Relaxed structures: In3PSb2

The P and Sb atoms of In3PSb2 were arranged in different patterns on the sites that they share. All patterns used one cell of 12 atoms with 6 of these sites, and the atoms and the lattice relaxed.

In3PSb2 (Fmmm), relaxed in PBE (VASP) (doubtful: the cell's symmetry or starting geometry may have kept it from a lower structure):
{"group": "Fmmm", "cell": {"a": 5.936, "b": 5.943, "c": 18.083}, "sites": [["In", "4a", 0, 0, 0], ["In", "8i", 0, 0, 0.3504], ["P", "4b", 0, 0, 0.5], ["Sb", "8i", 0, 0, 0.1715]]}

In3PSb2 (Fmm2), relaxed in PBE (VASP) (doubtful: the cell's symmetry or starting geometry may have kept it from a lower structure):
{"group": "Fmm2", "cell": {"a": 5.937, "b": 5.944, "c": 18.079}, "sites": [["In", "4a", 0, 0, 0.3333], ["In", "4a", 0, 0, 0.6836], ["In", "4a", 0, 0, 0.9831], ["P", "4a", 0, 0, 0.8333], ["Sb", "4a", 0, 0, 0.1619], ["Sb", "4a", 0, 0, 0.5048]]}
